Computed properties of In2B2As3Bi (Fmm2)

In2B2As3Bi was modelled from In2Ga2As3Sb (Fmm2; itself made from InGaAs2 by substitution) by replacing Ga by B, then replacing Sb by Bi.

We optimised the atoms and lattice with plane-wave r2SCAN in VASP, keeping the symmetry. We then ran the hybrid HSE06 (VASP) and RPA@r2SCAN (VASP) on the result. For comparison we relaxed it with PBEsol (VASP).

Computing times, on virtual CPUs of a shared Intel Xeon server
Method | k-points | One run
r2SCAN (VASP) | 8×8×8 | not given
r2SCAN (GPAW) | 8×8×8 | 6.5 min on 8 CPUs
PBEsol (VASP) | 8×8×8 | not given
HSE06 (VASP) | 6×6×6 | not given
RPA@r2SCAN (VASP) | n/a | not given
One run is the wall time to compute the 8-atom cell from scratch, at fixed geometry with those k-points, plus any analysis of its bands, orbitals and charges, which differs between methods. HSE06 (VASP) takes its exact exchange from every second k-point along each axis. The RPA's time for a cell covers about twenty starts of its program, on the primitive cell and several k-meshes, which count as one run.

The cell's proportions changed by 25% as it relaxed. A machine-learned potential finds that this structure, once disturbed, distorts and gains at least 35 meV per atom. The RPA's numerical error is about 5 meV per atom in a crystal with a clear gap and 15 in one without, or at times three times that, so it doesn't resolve smaller differences. HSE06 tends to make a metal's bands too wide and its moments too large, so a GGA is often nearer to measurement. The density of states is a broadened average over interpolated bands, and can be 20% or more from the value at the Fermi level itself.

The crystal is orthorhombic (Fmm2). Its primitive cell in fractional coordinates:
a, b, c = 7.378, 7.674, 5.258 Å; α, β, γ = 66.56°, 72.61°, 40.83°
B 0.0386 0.4834 0.9614
B 0.4834 0.0386 0.5166
As 0.3467 0.3467 0.1533
As 0.1746 0.1746 0.8254
As 0.8467 0.8467 0.6533
In 0.7614 0.1959 0.8041
In 0.1959 0.7614 0.2386
Bi 0.6528 0.6528 0.3472

Property | r2SCAN | HSE06 | PBEsol | RPA@r2SCAN
Formation energy (eV/atom) | 0.234 | n/a | 0.297 | 0.266
Volume per atom (Å³) | 22.32 | n/a | 21.94 | n/a
Density of states at E_F (states/eV per atom) | 0.42 | 0.33 | 0.42 | n/a

It has no band gap in r2SCAN. It has none in HSE06 either.

At 0 K, the machine-learned potential PET-OMat-S finds it unstable, with imaginary vibration in a supercell of 64 atoms (down to 55i cm⁻¹). In r2SCAN it is unstable against its elements.